Crystal record: TiRuAgPt (Pmmm)

TiRuAgPt was derived from TiRuIrPt (Pmmm) by replacing Ir by Ag.

The geometry is from r2SCAN (our DFT code, 500 eV cutoff) under symmetry constraints. Values from PBEsol (our DFT code) follow a separate relaxation.

Computing times, on virtual CPUs of a shared AMD EPYC server
Method | k-points | One run
r2SCAN (our DFT code) | 10×10×10 | 67 s on 1 CPU
PBEsol (our DFT code) | 10×10×10 | 48 s on 1 CPU
TPSS (VASP) | 10×10×10 | not given
HSE06 (our DFT code) | 8×8×8 | 52 s on 4 CPUs
PBEsol+DMFT (w2dynamics) | 12×12×12 | not given
One run is the wall time to compute the 4-atom cell from scratch, at fixed geometry with those k-points, plus any analysis of its bands, orbitals and charges, which differs between methods. DMFT's k-points and times are for primitive cells, which can have fewer atoms, and one run covers its bands and all the iterations of its loop.

The plasma energy is the unscreened one, from the bands' slopes on the Fermi surface, which was sampled on a fine grid of its own, and not on the k-mesh. It is not the plasmon's energy, which is shifted by transitions between bands. Among metals that have been measured, Drude fits to optical data mostly come within 10% of such values for simple and noble metals. They are up to about 40% lower for transition metals and their compounds, and lower still for strongly correlated ones. The mean over directions is a root mean square. Spin-orbit coupling can matter with Pt: in tests on metals with 5d elements, it lowered the plasma energy by 5% typically and 17% at most. The resistivity is only the part that phonons cause in a perfect, ordered crystal, by the Boltzmann equation with harmonic phonons and no thermal expansion. In tests, half of 74 compounds measured 1.1 to 2 times r2SCAN's value, or 1.2 to 2.1 times PBEsol's, in part from their defects. A quarter measured more, carbides often several times as much, and a few about a third less than was computed. Spin-orbit coupling is left out, and can matter with Pt: in tests with Ta, W, Re, Ir and Pt, leaving it out put the resistivity 4 to 36% low. The mean over directions is the inverse of the mean conductivity, and is near a polycrystal's value. A review of the runs doubts the resistivity from phonons at 300 K (mean over directions) from PBEsol (our DFT code), as the cell's symmetry or starting geometry may have kept it from a lower structure.

Method | Formation energy (eV/atom) | Volume per atom (Å³) | Resistivity from phonons at 300 K (mean over directions), in μΩ cm | Drude plasma energy (mean over directions), in eV
r2SCAN | −0.317 | 15.04 | n/a | 4.14
PBEsol | −0.313 | 14.74 | 38.3 | 4.10

It has no band gap in r2SCAN. It has none in HSE06 either. Dynamical mean-field theory (PBEsol+DMFT in w2dynamics; U = 4.7 eV and J = 0.62 eV on Ru d; U = 3.7 eV and J = 0.57 eV on Ti d) describes the paramagnet at 600 K. Such results depend on U and J. The paramagnet is a Fermi liquid. It has a mass enhancement of 1.2 and no large unscreened d moment.

At 0 K, PBEsol finds no imaginary vibration in a supercell of 256 atoms, though the machine-learned potential MACE-MPA-0 finds it unstable, with imaginary vibration in a supercell of 32 atoms (down to 51i cm⁻¹).

The crystal is orthorhombic (Pmmm). Its primitive cell in POSCAR format:
TiRuAgPt
1.0
3.9499 0 0
0 3.7089 0
0 0 4.1053
Ti Ru Ag Pt
1 1 1 1
Direct
0 0 0
0.5 0.5 0
0.5 0 0.5
0 0.5 0.5